Hexagonal Au2Pd3In from first principles

This crystal was derived from Au2Ag3In (P-6m2; itself made from Ag by substitution) by replacing Ag by Pd.

How was it computed?
The geometry is from r2SCAN (500 eV cutoff) under symmetry constraints. Values from the hybrid HSE06 follow a separate relaxation.

Computing times, on virtual CPUs of a shared Intel Xeon server
Method | k-points | One run
r2SCAN | 15×15×3 | 78 s on 1 CPU
r2SCAN+SOC | 15×15×3 | 1.9 min on 2 CPUs
HSE06 | 12×12×3 | 67 s on 6 CPUs
One run is the wall time to compute the 6-atom cell from scratch, at fixed geometry with those k-points, plus any analysis of its bands, orbitals and charges, which differs between methods.

The plasma energy is the unscreened one, from the bands' slopes on the Fermi surface, which was sampled on a fine grid of its own, and not on the k-mesh. It is not the plasmon's energy, which is shifted by transitions between bands. Among metals that have been measured, Drude fits to optical data mostly come within 10% of such values for simple and noble metals. They are up to about 40% lower for transition metals and their compounds, and lower still for strongly correlated ones. The mean over directions is a root mean square. Spin-orbit coupling can matter with Au: in tests on metals with 5d elements, it lowered the plasma energy by 5% typically and 17% at most. The product ρλ of resistivity and mean free path follows from the Fermi surface alone, which was sampled on a fine grid of its own, and not on the k-mesh. It assumes one mean free path λ for all electrons, and gives neither ρ nor λ by itself. The smaller it is, the less resistivity a thin film's or wire's surfaces add. As a guide to real films it is rough: among metals that have been measured, fits to resistivity against thickness match it for some, and are larger for most, at times tenfold. The mean over directions is a harmonic one, and can be far from the value in any one direction: here the values in the basal plane and along c differ by a factor of up to 2.4. Spin-orbit coupling can matter with Au: in tests on W and Pt, it raised ρλ by 10 to 25%. HSE06 tends to make a metal's bands too wide and its moments too large, so a GGA is often nearer to measurement.

What does the calculation predict?
Method | Formation energy (eV/atom) | Volume per atom (Å³) | Drude plasma energy (mean over directions), in eV | Resistivity times mean free path, ρλ (mean over directions), in 10⁻¹⁶ Ω m²
r2SCAN | 0.039 | 17.09 | 4.66 | 8.3
HSE06 | 0.023 | 17.09 | n/a | n/a

It has no band gap in r2SCAN, and the states at the Fermi level are mainly Pd d. It has none in HSE06 either.

What is known of its stability?
At 0 K, the machine-learned potential SevenNet-l3i5 finds no imaginary vibration in a supercell of 24 atoms. In r2SCAN it is unstable against its elements.

Where are the atoms?
data_Au2Pd3In
_symmetry_space_group_name_H-M 'P-6m2'
_symmetry_Int_Tables_number 187
_cell_length_a 2.9
_cell_length_b 2.9
_cell_length_c 14.077
_cell_angle_alpha 90
_cell_angle_beta 90
_cell_angle_gamma 120
loop_
_atom_site_label
_atom_site_fract_x
_atom_site_fract_y
_atom_site_fract_z
Pd1 0.6667 0.3333 0.1555
Pd2 0.3333 0.6667 0
In1 0.6667 0.3333 0.5
Au1 0.3333 0.6667 0.3182